Relaxed structures: Au2Al

The outermost plane of Au on both faces of a (001) film of Au2Al was replaced by Ga, In or Hg. The film has 6 atoms in its cell. They relaxed, at the in-plane lattice that an earlier step gave it.

A (001) film of Au2Al, about 9 Å thick, relaxed in PBEsol (VASP):
6
Lattice="3.3232 0 0 0 3.3232 0 0 0 20.1285" pbc="T T F"
Au 0 0 6.484
Al 1.662 1.662 7.762
Au 0 0 9.278
Au 1.662 1.662 10.85
Al 0 0 12.367
Au 1.662 1.662 13.644

A (001) film of Au2Al, about 9 Å thick, with Ga for the outermost Au, relaxed in PBEsol (VASP):
6
Lattice="3.3232 0 0 0 3.3232 0 0 0 20.1668" pbc="T T F"
Ga 0 0 6.239
Al 1.662 1.662 7.98
Au 0 0 9.187
Au 1.662 1.662 10.98
Al 0 0 12.187
Ga 1.662 1.662 13.928

A (001) film of Au2Al, about 9 Å thick, with In for the outermost Au, relaxed in PBEsol (VASP):
6
Lattice="3.3232 0 0 0 3.3232 0 0 0 20.1668" pbc="T T F"
In 0 0 6.01
Al 1.662 1.662 8.037
Au 0 0 9.186
Au 1.662 1.662 10.981
Al 0 0 12.13
In 1.662 1.662 14.156

A (001) film of Au2Al, about 9 Å thick, with Hg for the outermost Au, relaxed in PBEsol (VASP):
6
Lattice="3.3232 0 0 0 3.3232 0 0 0 20.1668" pbc="T T F"
Hg 0 0 5.917
Al 1.662 1.662 7.956
Au 0 0 9.168
Au 1.662 1.662 10.999
Al 0 0 12.211
Hg 1.662 1.662 14.25
